Relaxed structures: Ba2TiSnO6

In Ba2TiSnO6 at 8 GPa, every Sn atom was replaced by Nb or Hf. Each began in the structure of Ba2TiSnO6, and the atoms and the lattice relaxed at 8 GPa within its symmetry.

Ba2TiNbO6 (Fm-3m), at 8 GPa, relaxed in PBEsol (GPAW):
{"group": "Fm-3m", "cell": {"a": 7.95}, "sites": [["Ba", "8c", 0.25, 0.25, 0.25], ["Nb", "4a", 0, 0, 0], ["O", "24e", 0, 0, 0.251], ["Ti", "4b", 0, 0, 0.5]]}

Ba2TiHfO6 (Fm-3m), at 8 GPa, relaxed in PBEsol (GPAW):
{"group": "Fm-3m", "cell": {"a": 8.032}, "sites": [["Ba", "8c", 0.25, 0.25, 0.25], ["Hf", "4a", 0, 0, 0], ["O", "24e", 0, 0, 0.2567], ["Ti", "4b", 0, 0, 0.5]]}
